Relaxed structures: TaNbO5

One point defect at a time was put into TaNbO5: Nb vacancy; Ta vacancy; Nb-on-Ta antisite. The perfect cell has 28 atoms. Its lattice was held, and the atoms relaxed.

TaNbO5 (C2/m), relaxed in PBE (VASP):
{"group": "C2/m", "cell": {"a": 7.728, "b": 7.767, "c": 6.875, "beta": 106.79}, "sites": [["Nb", "4i", 0.1774, 0.5, 0.2154], ["O", "4i", 0.0892, 0.5, 0.8652], ["O", "4i", 0.0927, 0, 0.8728], ["O", "4i", 0.2477, 0, 0.4974], ["O", "8j", 0.1799, 0.2514, 0.203], ["Ta", "4i", 0.1779, 0, 0.2036]]}

A neutral Nb-on-Ta antisite in TaNbO5 (C2/m), 28-atom cell, relaxed in PBE (VASP):
28
Lattice="7.7277 0 0.0285 0 -7.7673 0 -1.8539 3.8836 -6.5889" pbc="T T T"
O 1.047 -3.884 -5.687
O 4.903 -3.884 -5.736
O 1.037 0 -5.705
O 4.914 0 -5.696
O -0.887 -1.932 -5.262
O -0.887 1.932 -5.262
Ta -0.891 -3.884 -5.237
Nb 2.948 -3.884 -5.179
O 2.999 -1.954 -5.205
Nb -0.905 0 -5.177
Ta 2.969 0 -5.247
O 2.999 1.954 -5.205
O 2.953 -3.884 -3.265
O 6.795 -3.884 -3.281
O -0.916 0 -3.283
O 2.938 0 -3.29
Nb 2.902 -3.884 -1.367
Nb 6.797 -3.884 -1.381
Nb 2.923 0 -1.416
O 2.888 -5.827 -1.301
O 6.732 -5.815 -1.319
O 6.732 -1.953 -1.319
O 2.888 -1.941 -1.301
Ta 6.768 0 -1.325
O 0.966 -3.884 -0.887
O 0.973 0 -0.85
O 4.821 0 -0.857
O 4.829 -3.884 -0.806

A neutral Nb-on-Ta antisite in TaNbO5 (C2/m), 28-atom cell, relaxed in PBEsol (SIESTA):
28
Lattice="7.6826 0 0.0403 0 -7.7145 0 -1.8534 3.8573 -6.5232" pbc="T T T"
O 4.869 -3.857 -5.662
O 1.021 -3.857 -5.646
O 1.026 0 -5.644
O 4.865 0 -5.633
Ta -0.896 -3.857 -5.186
O -0.898 -1.924 -5.231
O 2.96 -1.936 -5.179
Ta 2.942 0 -5.18
O -0.898 1.924 -5.231
O 2.96 1.936 -5.179
Nb 2.928 -3.857 -5.139
Nb -0.906 0 -5.144
O -0.927 -3.857 -3.28
O 2.919 0 -3.256
O 2.928 -3.857 -3.231
O -0.916 0 -3.247
Nb 2.901 0 -1.373
O 2.874 -5.788 -1.258
O 6.701 -5.78 -1.269
Nb 2.886 -3.857 -1.337
Nb 6.748 -3.857 -1.339
O 2.874 -1.926 -1.258
O 6.701 -1.935 -1.269
Ta 6.731 0 -1.301
O 0.963 -3.857 -0.854
O 4.803 -3.857 -0.796
O 0.962 0 -0.843
O 4.804 0 -0.834
